Relaxed structures: ZnIn13P10As4

A second Zn atom was put on In sites at different distances from the first, in Zn-doped In7P5As2. All runs used one cell of 28 atoms, in which the atoms and the lattice relaxed.

ZnIn13P10As4 (C2), relaxed in r2SCAN:
{"group": "C2", "cell": {"a": 5.932, "b": 41.628, "c": 5.906, "beta": 90.24}, "sites": [["As", "4c", 0.2353, 0.1749, 0.7353], ["As", "4c", 0.2491, 0.3218, 0.7491], ["In", "2a", 0, 0.0724, 0], ["In", "2a", 0, 0.2124, 0], ["In", "2a", 0, 0.3596, 0], ["In", "2a", 0, 0.5013, 0], ["In", "2a", 0, 0.64, 0], ["In", "2a", 0, 0.7841, 0], ["In", "2a", 0, 0.9306, 0], ["In", "2b", 0, 0.0016, 0.5], ["In", "2b", 0, 0.2834, 0.5], ["In", "2b", 0, 0.4305, 0.5], ["In", "2b", 0, 0.5724, 0.5], ["In", "2b", 0, 0.7123, 0.5], ["In", "2b", 0, 0.8596, 0.5], ["P", "4c", 0.2399, 0.1077, 0.2603], ["P", "4c", 0.2484, 0.7485, 0.7515], ["P", "4c", 0.2493, 0.5367, 0.2491], ["P", "4c", 0.2497, 0.966, 0.2504], ["P", "4c", 0.2499, 0.8951, 0.7502], ["Zn", "2b", 0, 0.1381, 0.5]]}

ZnIn13P10As4 (C2), relaxed in PBEsol:
{"group": "C2", "cell": {"a": 5.905, "b": 41.428, "c": 5.876, "beta": 90.26}, "sites": [["As", "4c", 0.2341, 0.1747, 0.7341], ["As", "4c", 0.249, 0.3218, 0.749], ["In", "2a", 0, 0.0725, 0], ["In", "2a", 0, 0.2123, 0], ["In", "2a", 0, 0.3597, 0], ["In", "2a", 0, 0.5013, 0], ["In", "2a", 0, 0.64, 0], ["In", "2a", 0, 0.784, 0], ["In", "2a", 0, 0.9307, 0], ["In", "2b", 0, 0.0017, 0.5], ["In", "2b", 0, 0.2832, 0.5], ["In", "2b", 0, 0.4306, 0.5], ["In", "2b", 0, 0.5724, 0.5], ["In", "2b", 0, 0.7122, 0.5], ["In", "2b", 0, 0.8597, 0.5], ["P", "4c", 0.2395, 0.1078, 0.2607], ["P", "4c", 0.2482, 0.7484, 0.7517], ["P", "4c", 0.2492, 0.5368, 0.2491], ["P", "4c", 0.2497, 0.9661, 0.2505], ["P", "4c", 0.2499, 0.8952, 0.7502], ["Zn", "2b", 0, 0.1379, 0.5]]}

ZnIn6P5As2 (C2), close pair, relaxed in r2SCAN:
{"group": "C2", "cell": {"a": 5.895, "b": 41.391, "c": 5.869, "beta": 90.06}, "sites": [["As", "4c", 0.2371, 0.8274, 0.2663], ["As", "4c", 0.2492, 0.6782, 0.2512], ["In", "2a", 0, 0.0675, 0], ["In", "2a", 0, 0.2161, 0], ["In", "2a", 0, 0.3629, 0], ["In", "2a", 0, 0.4961, 0], ["In", "2a", 0, 0.6398, 0], ["In", "2a", 0, 0.7891, 0], ["In", "2b", 0, 0.1397, 0.5], ["In", "2b", 0, 0.2884, 0.5], ["In", "2b", 0, 0.4278, 0.5], ["In", "2b", 0, 0.568, 0.5], ["In", "2b", 0, 0.7169, 0.5], ["In", "2b", 0, 0.9956, 0.5], ["P", "4c", 0.227, 0.8952, 0.7512], ["P", "4c", 0.2391, 0.9604, 0.2366], ["P", "4c", 0.2492, 0.2525, 0.2476], ["P", "4c", 0.2494, 0.5323, 0.2518], ["P", "4c", 0.2495, 0.104, 0.2491], ["Zn", "2a", 0, 0.9279, 0], ["Zn", "2b", 0, 0.8643, 0.5]]}

ZnIn6P5As2 (C2), close pair, relaxed in PBEsol:
{"group": "C2", "cell": {"a": 5.86, "b": 41.241, "c": 5.837, "beta": 90.11}, "sites": [["As", "4c", 0.2361, 0.8277, 0.2676], ["As", "4c", 0.249, 0.6782, 0.2515], ["In", "2a", 0, 0.0673, 0], ["In", "2a", 0, 0.2162, 0], ["In", "2a", 0, 0.363, 0], ["In", "2a", 0, 0.4959, 0], ["In", "2a", 0, 0.6396, 0], ["In", "2a", 0, 0.7893, 0], ["In", "2b", 0, 0.1395, 0.5], ["In", "2b", 0, 0.2885, 0.5], ["In", "2b", 0, 0.4277, 0.5], ["In", "2b", 0, 0.5679, 0.5], ["In", "2b", 0, 0.7171, 0.5], ["In", "2b", 0, 0.9954, 0.5], ["P", "4c", 0.2261, 0.8953, 0.7517], ["P", "4c", 0.2383, 0.9602, 0.2359], ["P", "4c", 0.249, 0.2526, 0.2472], ["P", "4c", 0.2493, 0.5321, 0.252], ["P", "4c", 0.2493, 0.1039, 0.2489], ["Zn", "2a", 0, 0.9278, 0], ["Zn", "2b", 0, 0.8647, 0.5]]}

ZnIn6P5As2 (C2), middle pair, relaxed in r2SCAN:
{"group": "C2", "cell": {"a": 5.903, "b": 41.314, "c": 5.871, "beta": 90.21}, "sites": [["As", "4c", 0.2349, 0.1738, 0.7346], ["As", "4c", 0.2498, 0.3228, 0.7484], ["In", "2a", 0, 0.0694, 0], ["In", "2a", 0, 0.2118, 0], ["In", "2a", 0, 0.3611, 0], ["In", "2a", 0, 0.5013, 0], ["In", "2a", 0, 0.6384, 0], ["In", "2a", 0, 0.7846, 0], ["In", "2a", 0, 0.9336, 0], ["In", "2b", 0, 0.2839, 0.5], ["In", "2b", 0, 0.4335, 0.5], ["In", "2b", 0, 0.5694, 0.5], ["In", "2b", 0, 0.7119, 0.5], ["In", "2b", 0, 0.8616, 0.5], ["P", "4c", 0.2379, 0.969, 0.2624], ["P", "4c", 0.2386, 0.034, 0.7386], ["P", "4c", 0.2404, 0.1058, 0.2597], ["P", "4c", 0.2485, 0.7484, 0.7518], ["P", "4c", 0.2489, 0.397, 0.2486], ["Zn", "2b", 0, 0.0015, 0.5], ["Zn", "2b", 0, 0.1364, 0.5]]}

ZnIn6P5As2 (C2), middle pair, relaxed in PBEsol:
{"group": "C2", "cell": {"a": 5.87, "b": 41.169, "c": 5.837, "beta": 90.2}, "sites": [["As", "4c", 0.2336, 0.1735, 0.7333], ["As", "4c", 0.2497, 0.3228, 0.7479], ["In", "2a", 0, 0.0694, 0], ["In", "2a", 0, 0.2118, 0], ["In", "2a", 0, 0.3612, 0], ["In", "2a", 0, 0.5014, 0], ["In", "2a", 0, 0.6384, 0], ["In", "2a", 0, 0.7846, 0], ["In", "2a", 0, 0.9337, 0], ["In", "2b", 0, 0.2837, 0.5], ["In", "2b", 0, 0.4336, 0.5], ["In", "2b", 0, 0.5693, 0.5], ["In", "2b", 0, 0.7119, 0.5], ["In", "2b", 0, 0.8618, 0.5], ["P", "4c", 0.2372, 0.9692, 0.2632], ["P", "4c", 0.2379, 0.0339, 0.7378], ["P", "4c", 0.2403, 0.1058, 0.2599], ["P", "4c", 0.2482, 0.7484, 0.7521], ["P", "4c", 0.2488, 0.3972, 0.2484], ["Zn", "2b", 0, 0.0016, 0.5], ["Zn", "2b", 0, 0.136, 0.5]]}

ZnIn6P5As2 (C2), far pair, relaxed in r2SCAN:
{"group": "C2", "cell": {"a": 5.902, "b": 41.334, "c": 5.868, "beta": 90.19}, "sites": [["As", "4c", 0.2359, 0.1737, 0.7359], ["As", "4c", 0.2485, 0.3228, 0.7498], ["In", "2a", 0, 0.0694, 0], ["In", "2a", 0, 0.2119, 0], ["In", "2a", 0, 0.3616, 0], ["In", "2a", 0, 0.638, 0], ["In", "2a", 0, 0.7845, 0], ["In", "2a", 0, 0.9335, 0], ["In", "2b", 0, 0.0017, 0.5], ["In", "2b", 0, 0.2839, 0.5], ["In", "2b", 0, 0.4335, 0.5], ["In", "2b", 0, 0.5694, 0.5], ["In", "2b", 0, 0.7119, 0.5], ["In", "2b", 0, 0.8611, 0.5], ["P", "4c", 0.237, 0.534, 0.2368], ["P", "4c", 0.2382, 0.1058, 0.2619], ["P", "4c", 0.2385, 0.4689, 0.7617], ["P", "4c", 0.2484, 0.7484, 0.7513], ["P", "4c", 0.2488, 0.897, 0.7489], ["Zn", "2a", 0, 0.5012, 0], ["Zn", "2b", 0, 0.1369, 0.5]]}

ZnIn6P5As2 (C2), far pair, relaxed in PBEsol:
{"group": "C2", "cell": {"a": 5.869, "b": 41.182, "c": 5.835, "beta": 90.18}, "sites": [["As", "4c", 0.2347, 0.1735, 0.7348], ["As", "4c", 0.2481, 0.3228, 0.7498], ["In", "2a", 0, 0.0693, 0], ["In", "2a", 0, 0.2119, 0], ["In", "2a", 0, 0.3618, 0], ["In", "2a", 0, 0.6379, 0], ["In", "2a", 0, 0.7846, 0], ["In", "2a", 0, 0.9337, 0], ["In", "2b", 0, 0.0017, 0.5], ["In", "2b", 0, 0.2838, 0.5], ["In", "2b", 0, 0.4337, 0.5], ["In", "2b", 0, 0.5694, 0.5], ["In", "2b", 0, 0.7118, 0.5], ["In", "2b", 0, 0.8612, 0.5], ["P", "4c", 0.2363, 0.5339, 0.2361], ["P", "4c", 0.2378, 0.4692, 0.7624], ["P", "4c", 0.2379, 0.1058, 0.2623], ["P", "4c", 0.2481, 0.7483, 0.7515], ["P", "4c", 0.2486, 0.8972, 0.7488], ["Zn", "2a", 0, 0.5013, 0], ["Zn", "2b", 0, 0.1366, 0.5]]}
